Relaxed structures: Sc2PdCu

One point defect at a time was put into Sc2PdCu: Sc vacancy; Pd vacancy. The perfect cell has 32 atoms. Its lattice was held, and the atoms relaxed.

Sc2PdCu (Fm-3m), relaxed in r2SCAN+rVV10:
{"group": "Fm-3m", "cell": {"a": 6.513}, "sites": [["Cu", "4b", 0, 0, 0.5], ["Pd", "4a", 0, 0, 0], ["Sc", "8c", 0.25, 0.25, 0.25]]}

A neutral Sc vacancy in Sc2PdCu (Fm-3m), 32-atom cell, relaxed in r2SCAN:
{"group": "F-43m", "cell": {"a": 13.074}, "sites": [["Cu", "16e", 0.1221, 0.1221, 0.3779], ["Cu", "16e", 0.1319, 0.1319, 0.8681], ["Pd", "16e", 0.1231, 0.1231, 0.6231], ["Pd", "16e", 0.1321, 0.1321, 0.1321], ["Sc", "4b", 0, 0, 0.5], ["Sc", "4c", 0.25, 0.25, 0.25], ["Sc", "4d", 0.25, 0.25, 0.75], ["Sc", "24f", 0, 0, 0.2376], ["Sc", "24g", 0.0004, 0.25, 0.75]]}

A neutral Sc vacancy in Sc2PdCu (Fm-3m), 32-atom cell, relaxed in PBEsol:
{"group": "F-43m", "cell": {"a": 12.967}, "sites": [["Cu", "16e", 0.1221, 0.1221, 0.3779], ["Cu", "16e", 0.1315, 0.1315, 0.8685], ["Pd", "16e", 0.1231, 0.1231, 0.6231], ["Pd", "16e", 0.1318, 0.1318, 0.1318], ["Sc", "4b", 0, 0, 0.5], ["Sc", "4c", 0.25, 0.25, 0.25], ["Sc", "4d", 0.25, 0.25, 0.75], ["Sc", "24f", 0, 0, 0.2379], ["Sc", "24g", 0.0003, 0.25, 0.75]]}

A neutral Sc vacancy in Sc2PdCu (Fm-3m), 32-atom cell, relaxed in r2SCAN+rVV10:
{"group": "F-43m", "cell": {"a": 13.025}, "sites": [["Cu", "16e", 0.1221, 0.1221, 0.3779], ["Cu", "16e", 0.1316, 0.1316, 0.8684], ["Pd", "16e", 0.1231, 0.1231, 0.6231], ["Pd", "16e", 0.1318, 0.1318, 0.1318], ["Sc", "4b", 0, 0, 0.5], ["Sc", "4c", 0.25, 0.25, 0.25], ["Sc", "4d", 0.25, 0.25, 0.75], ["Sc", "24f", 0, 0, 0.2375], ["Sc", "24g", 0.0003, 0.25, 0.75]]}

A neutral Pd vacancy in Sc2PdCu (Fm-3m), 32-atom cell, relaxed in r2SCAN:
{"group": "Fm-3m", "cell": {"a": 13.074}, "sites": [["Cu", "8c", 0.25, 0.25, 0.25], ["Cu", "24e", 0, 0, 0.2541], ["Pd", "4b", 0, 0, 0.5], ["Pd", "24d", 0, 0.25, 0.25], ["Sc", "32f", 0.1226, 0.1226, 0.1226], ["Sc", "32f", 0.1264, 0.1264, 0.3736]]}

A neutral Pd vacancy in Sc2PdCu (Fm-3m), 32-atom cell, relaxed in PBEsol:
{"group": "Fm-3m", "cell": {"a": 12.967}, "sites": [["Cu", "8c", 0.25, 0.25, 0.25], ["Cu", "24e", 0, 0, 0.2543], ["Pd", "4b", 0, 0, 0.5], ["Pd", "24d", 0, 0.25, 0.25], ["Sc", "32f", 0.1225, 0.1225, 0.1225], ["Sc", "32f", 0.1263, 0.1263, 0.3737]]}

A neutral Pd vacancy in Sc2PdCu (Fm-3m), 32-atom cell, relaxed in r2SCAN+rVV10:
{"group": "Fm-3m", "cell": {"a": 13.025}, "sites": [["Cu", "8c", 0.25, 0.25, 0.25], ["Cu", "24e", 0, 0, 0.2545], ["Pd", "4b", 0, 0, 0.5], ["Pd", "24d", 0, 0.25, 0.25], ["Sc", "32f", 0.1224, 0.1224, 0.1224], ["Sc", "32f", 0.1264, 0.1264, 0.3736]]}
